Relaxed structures: Zr2N2Se

In Zr2N2Se, a fraction x of the Se atoms was replaced by Te. Every composition used one cell of 20 atoms with 4 of these sites, and the atoms and the lattice relaxed.

Zr2N2Se (P63/mmc), relaxed in r2SCAN (VASP):
{"group": "P6_3/mmc", "cell": {"a": 3.655, "c": 13.255}, "sites": [["N", "4f", "1/3", "2/3", 0.5659], ["Se", "2b", 0, 0, 0.25], ["Zr", "4f", "1/3", "2/3", 0.0982]]}

Zr2N2Se (P63/mmc), relaxed in PBEsol (Quantum ESPRESSO):
{"group": "P6_3/mmc", "cell": {"a": 3.626, "c": 13.119}, "sites": [["N", "4f", "1/3", "2/3", 0.5664], ["Se", "2b", 0, 0, 0.25], ["Zr", "4f", "1/3", "2/3", 0.0986]]}

Zr8N8TeSe3 (Imm2), relaxed in PBEsol (Quantum ESPRESSO):
{"group": "Imm2", "cell": {"a": 3.637, "b": 26.669, "c": 6.305}, "sites": [["N", "4d", 0, 0.0947, 0.6656], ["N", "4d", 0, 0.1598, 0.3336], ["N", "4d", 0, 0.3397, 0.3332], ["N", "4d", 0, 0.4058, 0.6676], ["Se", "2b", 0, 0.5, 0.0019], ["Se", "4d", 0, 0.25, 0], ["Te", "2a", 0, 0, 0.9983], ["Zr", "4d", 0, 0.0785, 0.3359], ["Zr", "4d", 0, 0.1761, 0.6659], ["Zr", "4d", 0, 0.3248, 0.6674], ["Zr", "4d", 0, 0.4203, 0.3306]]}

Zr4N4TeSe (C2/m), relaxed in PBEsol (Quantum ESPRESSO):
{"group": "C2/m", "cell": {"a": 27.802, "b": 3.65, "c": 6.331, "beta": 103.07}, "sites": [["N", "4i", 0.0318, 0.5, 0.8663], ["N", "4i", 0.0329, 0, 0.3649], ["N", "4i", 0.2176, 0, 0.5504], ["N", "4i", 0.2176, 0.5, 0.0522], ["Se", "4i", 0.1249, 0, 0.1232], ["Te", "4i", 0.1249, 0.5, 0.6266], ["Zr", "4i", 0.0463, 0, 0.7162], ["Zr", "4i", 0.0484, 0.5, 0.2112], ["Zr", "4i", 0.2025, 0.5, 0.3675], ["Zr", "4i", 0.2028, 0, 0.8719]]}

Zr8N8Te3Se (Imm2), relaxed in PBEsol (Quantum ESPRESSO):
{"group": "Imm2", "cell": {"a": 3.659, "b": 27.549, "c": 6.341}, "sites": [["N", "4d", 0, 0.091, 0.6655], ["N", "4d", 0, 0.1544, 0.3337], ["N", "4d", 0, 0.3451, 0.3333], ["N", "4d", 0, 0.4095, 0.6677], ["Se", "2b", 0, 0.5, 0.0014], ["Te", "2a", 0, 0, 0.9979], ["Te", "4d", 0, 0.25, 0.0003], ["Zr", "4d", 0, 0.0756, 0.3362], ["Zr", "4d", 0, 0.1691, 0.6658], ["Zr", "4d", 0, 0.3318, 0.6673], ["Zr", "4d", 0, 0.4233, 0.3306]]}

Zr2N2Te (Cmcm), relaxed in r2SCAN (VASP):
{"group": "Cmcm", "cell": {"a": 3.705, "b": 6.424, "c": 14.085}, "sites": [["N", "8f", 0, 0.3334, 0.0626], ["Te", "4c", 0, 0.0003, 0.75], ["Zr", "8f", 0, 0.3333, 0.5908]]}

Zr2N2Te (Cmcm), relaxed in PBEsol (Quantum ESPRESSO):
{"group": "Cmcm", "cell": {"a": 3.668, "b": 6.356, "c": 13.994}, "sites": [["N", "8f", 0, 0.3334, 0.0632], ["Te", "4c", 0, 0, 0.25], ["Zr", "8f", 0, 0.3334, 0.5906]]}
